Relaxed structures: MoP

Biaxial strain was applied to MoP in the (0001) plane. Positive strain is tensile. The atoms and the rest of the lattice relaxed, so that the only stress is the imposed one.

MoP (P-6m2), -0.75% biaxial strain in the (0001) plane, relaxed in PBE (VASP):
{"group": "P-6m2", "cell": {"a": 3.218, "c": 3.208}, "sites": [["Mo", "1e", "2/3", "1/3", 0], ["P", "1b", 0, 0, 0.5]]}

MoP (P-6m2), -1.5% biaxial strain in the (0001) plane, relaxed in PBE (VASP):
{"group": "P-6m2", "cell": {"a": 3.194, "c": 3.223}, "sites": [["Mo", "1e", "2/3", "1/3", 0], ["P", "1b", 0, 0, 0.5]]}

MoP (P-6m2), -2.25% biaxial strain in the (0001) plane, relaxed in PBE (VASP):
{"group": "P-6m2", "cell": {"a": 3.169, "c": 3.24}, "sites": [["Mo", "1e", "2/3", "1/3", 0], ["P", "1b", 0, 0, 0.5]]}

MoP (P-6m2), -2.25% biaxial strain in the (0001) plane, other dimensions held, relaxed in PBE (VASP):
{"group": "P-6m2", "cell": {"a": 3.169, "c": 3.193}, "sites": [["Mo", "1f", "2/3", "1/3", 0.5], ["P", "1a", 0, 0, 0]]}
